Relaxed structures: Sc2GeSiO7

Biaxial strain was applied to Sc2GeSiO7 in the (001) plane. Positive strain is tensile. Indices refer to the conventional cell of the ordered crystal (Cm). The atoms and the rest of the lattice relaxed, so that the only stress is the imposed one.

Sc2GeSiO7 (Cm), -1.6% biaxial strain in the (001) plane, relaxed in PBEsol:
{"group": "Cm", "cell": {"a": 6.359, "b": 8.467, "c": 4.886, "beta": 101.56}, "sites": [["Ge", "2a", 0.2489, 0.5, 0.5934], ["O", "2a", 0.0155, 0, 0.5433], ["O", "2a", 0.1083, 0.5, 0.2451], ["O", "2a", 0.4219, 0, 0.6956], ["O", "4b", 0.2326, 0.1574, 0.2159], ["O", "4b", 0.2557, 0.3248, 0.789], ["Sc", "4b", 0.0009, 0.3065, 0.0004], ["Si", "2a", 0.2271, 0, 0.4122]]}

Sc2GeSiO7 (Cm), -0.8% biaxial strain in the (001) plane, relaxed in PBEsol:
{"group": "Cm", "cell": {"a": 6.411, "b": 8.536, "c": 4.853, "beta": 101.96}, "sites": [["Ge", "2a", 0.2534, 0.5, 0.5948], ["O", "2a", 0.0148, 0, 0.5369], ["O", "2a", 0.1058, 0.5, 0.2474], ["O", "2a", 0.419, 0, 0.6989], ["O", "4b", 0.2325, 0.1569, 0.2142], ["O", "4b", 0.2567, 0.3266, 0.7913], ["Sc", "4b", 0.0006, 0.3075, 0.0002], ["Si", "2a", 0.2272, 0, 0.4104]]}

Sc2GeSiO7 (Cm), +0.8% biaxial strain in the (001) plane, relaxed in PBEsol:
{"group": "Cm", "cell": {"a": 6.514, "b": 8.673, "c": 4.789, "beta": 102.75}, "sites": [["Ge", "2a", 0.2626, 0.5, 0.5981], ["O", "2a", 0.013, 0, 0.523], ["O", "2a", 0.1014, 0.5, 0.2526], ["O", "2a", 0.4128, 0, 0.7053], ["O", "4b", 0.2324, 0.156, 0.2108], ["O", "4b", 0.2591, 0.3301, 0.7964], ["Sc", "4b", 0.0001, 0.3094, 0.0003], ["Si", "2a", 0.227, 0, 0.4062]]}

Sc2GeSiO7 (Cm), +1.6% biaxial strain in the (001) plane, relaxed in PBEsol:
{"group": "Cm", "cell": {"a": 6.566, "b": 8.742, "c": 4.756, "beta": 103.11}, "sites": [["Ge", "2a", 0.2333, 0, 0.4001], ["O", "2a", 0.09, 0.5, 0.2922], ["O", "2a", 0.4001, 0, 0.7451], ["O", "2a", 0.488, 0.5, 0.4833], ["O", "4b", 0.2397, 0.1684, 0.2012], ["O", "4b", 0.2678, 0.3446, 0.7909], ["Sc", "4b", 0, 0.3102, 0.9996], ["Si", "2a", 0.2736, 0.5, 0.5959]]}

Sc2GeSiO7 (Cm), +1.6% biaxial strain in the (001) plane, other dimensions held, relaxed in PBEsol:
{"group": "Cm", "cell": {"a": 6.566, "b": 8.742, "c": 4.825, "beta": 102.55}, "sites": [["Ge", "2a", 0.2352, 0, 0.4021], ["O", "2a", 0.0906, 0.5, 0.2946], ["O", "2a", 0.3992, 0, 0.7443], ["O", "2a", 0.4884, 0.5, 0.4835], ["O", "4b", 0.2392, 0.1679, 0.2007], ["O", "4b", 0.2677, 0.3447, 0.7902], ["Sc", "4b", 0.4998, 0.1898, 0.9995], ["Si", "2a", 0.2731, 0.5, 0.595]]}
